Crystal record: Ta10BiSb (C2/m)

Ta10BiSb was derived from Zr5Bi (Cmmm) by replacing Zr by Ta, then replacing 50% of the Bi by Sb in an ordered pattern.

How was it computed?
The geometry is from r2SCAN (our DFT code, 500 eV cutoff) under symmetry constraints. Single-point runs followed with the hybrid HSE06 (our DFT code). Values from PBEsol (our DFT code) follow a separate relaxation.

Computing times, on virtual CPUs of a shared AMD EPYC server
Method | k-points | One run
r2SCAN (our DFT code) | 8×8×6 | 3.6 min on 2 CPUs
r2SCAN (VASP) | 8×8×6 | not given
PBEsol (our DFT code) | 8×8×6 | 2.6 min on 1 CPU
HSE06 (our DFT code) | 8×8×6 | 3.9 min on 16 CPUs
HISS (our DFT code) | 8×8×6 | 3.1 min on 16 CPUs
One run is the wall time to compute the 12-atom cell from scratch, at fixed geometry with those k-points, plus any analysis of its bands, orbitals and charges, which differs between methods.

HSE06 tends to make a metal's bands too wide and its moments too large, so a GGA is often nearer to measurement. The density of states is a broadened average over interpolated bands, and can be 20% or more from the value at the Fermi level itself. The k-mesh alone changes the proportions of a cell here by 8.0%, so axial ratios and single lattice constants are uncertain by about that much.

Where are the atoms?
The crystal is monoclinic (C2/m). Its primitive cell in extended XYZ format, in Å:
12
Lattice="4.6298 0.1184 3.5289 -4.6298 -0.1184 3.5289 2.1388 -6.7971 0" pbc="T T T"
Ta 0 0 0
Ta 0 0 3.529
Ta -2.436 -2.427 3.55
Ta 2.194 -2.309 3.508
Ta -0.055 -4.489 3.55
Ta 4.575 -4.37 3.508
Ta 2.254 -4.556 1.764
Ta 2.246 -4.546 5.293
Ta -0.115 -2.241 5.293
Ta -0.107 -2.251 1.764
Sb 2.315 0.059 1.764
Bi -2.315 -0.059 1.764

What does the calculation predict?
Property | Method and value
Formation energy (eV/atom) | r2SCAN gives 0.044, PBEsol gives 0.050
Volume per atom (Å³) | r2SCAN gives 18.66, PBEsol gives 18.31
Density of states within 0.4 eV of E_F (states/eV per atom) | r2SCAN gives 0.64, HSE06 gives 0.51, PBEsol gives 0.71

It has no band gap in r2SCAN, and the states at the Fermi level are mainly Ta d. It has none in HSE06 or HISS either.

What is known of its stability?
At 0 K, PBEsol finds no imaginary vibration at the zone centre, though the machine-learned potential SevenNet-l3i5 finds it unstable, with imaginary vibration at the zone centre (down to 35i cm⁻¹). In r2SCAN it is unstable against its elements.